Monoclinic Li3VP2O8 from first principles

The starting structure is Materials Project mp-26399.

VASP relaxed the atoms and the lattice in PBE+U, with PBE PAW potentials (Li_sv, O, P, V_pv), a 520 eV cutoff, Gaussian smearing of 0.05 eV, U = 3.25 eV on V d and 5×5×4 k-points along the computed cell's own vectors. r2SCAN was run once at that geometry, with no U, from the same starting spins. The spins are collinear and spin–orbit coupling is left out, so no moment has an orbital part. An atom's moment is the part within a sphere round it, so the atoms' moments needn't add up to the cell's. In a test, such moments on V to Ni lay typically 0.2 to 0.4 μB from measured ordered moments. In a test, a search of spin orders like the one below ended with antiparallel spins for three in four known antiferromagnets, and with parallel ones for seven in eight ferromagnets.

Computing times, on virtual CPUs of a shared server
Method | k-points | Work | Runs | Total CPU time
PBE+U (VASP) | 5×5×4 | 1 cell of 14 atoms, relaxed | 7 | 2.3 h
r2SCAN (VASP) | 5×5×4 | 1 cell of 14 atoms, fixed geometry | 1 | 10 min
A total includes any relaxation, mostly from another method's geometry, and further runs for band edges, spin states, other properties or references, whose cells and meshes can differ.

The PBE+U formation energy is against the pure elements, each relaxed by the same method but with no U on V. It includes the fitted corrections of Wang et al. (2021) that the Materials Project uses: −0.687 eV for each O and −1.700 eV for each V. In a test on known compounds, such values lay typically 0.05 eV per atom from measured enthalpies, and over 0.18 in one case of ten. It doesn't show whether the crystal is stable against other compounds.

Property | Method and value
Net spin moment of the 14-atom cell | PBE+U gives 2.00 μB, r2SCAN gives 2.00 μB
Formation energy | PBE+U gives −2.725 eV/atom
Volume | PBE+U gives 10.02 Å³ per atom

In PBE+U the state given has parallel spins, and a gap at the computed k-points. Its spins started with sizes of 3 μB on V. The crystal was first relaxed from a start with parallel spins, and two other patterns of signs were then tried at that geometry. The first state is the one given. The nearest other had antiparallel spins that cancel, and lay within 1 meV per atom of V of it, above or below. So small a difference leaves the true order open. The relaxation kept the symmetry of the atoms and their starting spins. Any distortions of under 0.02 Å were then averaged out.

The crystal is monoclinic, C2/m (No. 12), with a = 8.204 Å, b = 5.478 Å, c = 6.243 Å, β = 90.3°. These and the sites are of the conventional cell, and the computed one has 14 atoms.

Element | Site | Position | Spin moment in PBE+U (μB) | Spin moment in r2SCAN (μB)
Li | 4i | 0.1724, 0, 0.7272 | 0.00 | 0.00
Li | 2d | 0, 1/2, 1/2 | 0.00 | 0.00
O | 4i | 0.2577, 0, 0.0335 | −0.01 | −0.02
O | 4i | 0.2542, 0, 0.4391 | 0.00 | 0.00
O | 8j | 0.0327, 0.2285, 0.2325 | 0.00 | 0.00
P | 4i | 0.1492, 0, 0.2391 | 0.00 | 0.01
V | 2b | 0, 1/2, 0 | 1.91 | 1.87